Relaxed structures: SnSi4C5

In SnSi4C5, one C atom in 20 (next to 4 Si) was replaced by B, N or P. All runs used one cell of 40 atoms, in which the atoms and the lattice relaxed.

B substituting for C (next to 4 Si) in SnSi4C5 (I-4), 1 in 20, spin-polarized, relaxed in PBEsol (VASP):
{"group": "I-4", "cell": {"a": 10.063, "c": 9.005}, "sites": [["B", "2a", 0, 0, 0], ["C", "2b", 0, 0, 0.5], ["C", "2c", 0, 0.5, 0.25], ["C", "2d", 0, 0.5, 0.75], ["C", "8g", 0.0845, 0.6936, 0.9848], ["C", "8g", 0.0862, 0.1987, 0.7322], ["C", "8g", 0.0865, 0.1979, 0.2375], ["C", "8g", 0.0872, 0.6975, 0.485], ["Si", "8g", 0.0462, 0.3536, 0.6225], ["Si", "8g", 0.0481, 0.8536, 0.374], ["Si", "8g", 0.0489, 0.8491, 0.8713], ["Si", "8g", 0.0491, 0.3531, 0.1245], ["Sn", "8g", 0.2476, 0.7511, 0.1238]]}

N substituting for C (next to 4 Si) in SnSi4C5 (I-4), 1 in 20, relaxed in PBEsol (VASP):
{"group": "I-4", "cell": {"a": 9.995, "c": 8.977}, "sites": [["C", "2b", 0, 0, 0.5], ["C", "2c", 0, 0.5, 0.25], ["C", "2d", 0, 0.5, 0.75], ["C", "8g", 0.0842, 0.1957, 0.2328], ["C", "8g", 0.0844, 0.6966, 0.4851], ["C", "8g", 0.0859, 0.1958, 0.7366], ["C", "8g", 0.0861, 0.698, 0.9858], ["N", "2a", 0, 0, 0], ["Si", "8g", 0.048, 0.8532, 0.374], ["Si", "8g", 0.048, 0.3538, 0.1236], ["Si", "8g", 0.0487, 0.3532, 0.6247], ["Si", "8g", 0.049, 0.8513, 0.8725], ["Sn", "8g", 0.2483, 0.7509, 0.6257]]}

P substituting for C (next to 4 Si) in SnSi4C5 (I-4), 1 in 20, relaxed in PBEsol (VASP):
{"group": "I-4", "cell": {"a": 10.1, "c": 9.083}, "sites": [["C", "2b", 0, 0, 0.5], ["C", "2c", 0, 0.5, 0.25], ["C", "2d", 0, 0.5, 0.75], ["C", "8g", 0.0831, 0.6917, 0.9853], ["C", "8g", 0.0877, 0.6976, 0.4843], ["C", "8g", 0.0877, 0.1997, 0.7291], ["C", "8g", 0.0883, 0.199, 0.24], ["P", "2a", 0, 0, 0], ["Si", "8g", 0.045, 0.3547, 0.621], ["Si", "8g", 0.0478, 0.8534, 0.3755], ["Si", "8g", 0.0505, 0.3535, 0.1257], ["Si", "8g", 0.0538, 0.8334, 0.8557], ["Sn", "8g", 0.2459, 0.7526, 0.121]]}
